Relaxed structures: Sc3Pd12Al

One point defect at a time was put into Sc3Pd12Al: Al-on-Pd antisite (site 1 of 5); B interstitial. The perfect cell has 32 atoms. Its lattice was held, and the atoms relaxed.

A neutral Al-on-Pd antisite (site 1 of 5) in Sc3Pd12Al (P4/mmm), 32-atom cell, relaxed in r2SCAN:
{"group": "I4/mmm", "cell": {"a": 5.603, "c": 31.381}, "sites": [["Al", "2a", 0, 0, 0], ["Al", "4d", 0, 0.5, 0.25], ["Pd", "2b", 0, 0, 0.5], ["Pd", "4e", 0, 0, 0.1251], ["Pd", "4e", 0, 0, 0.2502], ["Pd", "4e", 0, 0, 0.3754], ["Pd", "16m", 0.2475, 0.2475, 0.0605], ["Pd", "16m", 0.2499, 0.2499, 0.1899], ["Sc", "4c", 0, 0.5, 0], ["Sc", "8g", 0, 0.5, 0.1276]]}

A neutral Al-on-Pd antisite (site 1 of 5) in Sc3Pd12Al (P4/mmm), 32-atom cell, relaxed in PBEsol:
{"group": "I4/mmm", "cell": {"a": 5.559, "c": 31.177}, "sites": [["Al", "2a", 0, 0, 0], ["Al", "4d", 0, 0.5, 0.25], ["Pd", "2b", 0, 0, 0.5], ["Pd", "4e", 0, 0, 0.1252], ["Pd", "4e", 0, 0, 0.2501], ["Pd", "4e", 0, 0, 0.3752], ["Pd", "16m", 0.2478, 0.2478, 0.0607], ["Pd", "16m", 0.2499, 0.2499, 0.1897], ["Sc", "4c", 0, 0.5, 0], ["Sc", "8g", 0, 0.5, 0.1272]]}

A neutral B interstitial in Sc3Pd12Al (P4/mmm), 32-atom cell, relaxed in r2SCAN:
{"group": "I4mm", "cell": {"a": 5.603, "c": 31.381}, "sites": [["Al", "4b", 0, 0.5, 0.2472], ["B", "2a", 0, 0, 0.9346], ["Pd", "2a", 0, 0, 0.001], ["Pd", "2a", 0, 0, 0.1253], ["Pd", "2a", 0, 0, 0.2474], ["Pd", "2a", 0, 0, 0.3699], ["Pd", "2a", 0, 0, 0.4995], ["Pd", "2a", 0, 0, 0.6254], ["Pd", "2a", 0, 0, 0.7476], ["Pd", "2a", 0, 0, 0.8683], ["Pd", "8c", 0.2414, 0.2414, 0.4348], ["Pd", "8c", 0.2493, 0.2493, 0.3063], ["Pd", "8c", 0.2493, 0.2493, 0.5625], ["Pd", "8c", 0.25, 0.25, 0.6888], ["Sc", "4b", 0, 0.5, 0.0013], ["Sc", "4b", 0, 0.5, 0.1262], ["Sc", "4b", 0, 0.5, 0.3675]]}

A neutral B interstitial in Sc3Pd12Al (P4/mmm), 32-atom cell, relaxed in PBEsol:
{"group": "I4mm", "cell": {"a": 5.559, "c": 31.177}, "sites": [["Al", "4b", 0, 0.5, 0.2472], ["B", "2a", 0, 0, 0.9347], ["Pd", "2a", 0, 0, 0.0012], ["Pd", "2a", 0, 0, 0.1253], ["Pd", "2a", 0, 0, 0.2473], ["Pd", "2a", 0, 0, 0.3699], ["Pd", "2a", 0, 0, 0.4996], ["Pd", "2a", 0, 0, 0.6254], ["Pd", "2a", 0, 0, 0.7476], ["Pd", "2a", 0, 0, 0.8682], ["Pd", "8c", 0.241, 0.241, 0.4348], ["Pd", "8c", 0.2492, 0.2492, 0.3064], ["Pd", "8c", 0.2493, 0.2493, 0.5625], ["Pd", "8c", 0.2499, 0.2499, 0.6885], ["Sc", "4b", 0, 0.5, 0.0011], ["Sc", "4b", 0, 0.5, 0.126], ["Sc", "4b", 0, 0.5, 0.368]]}
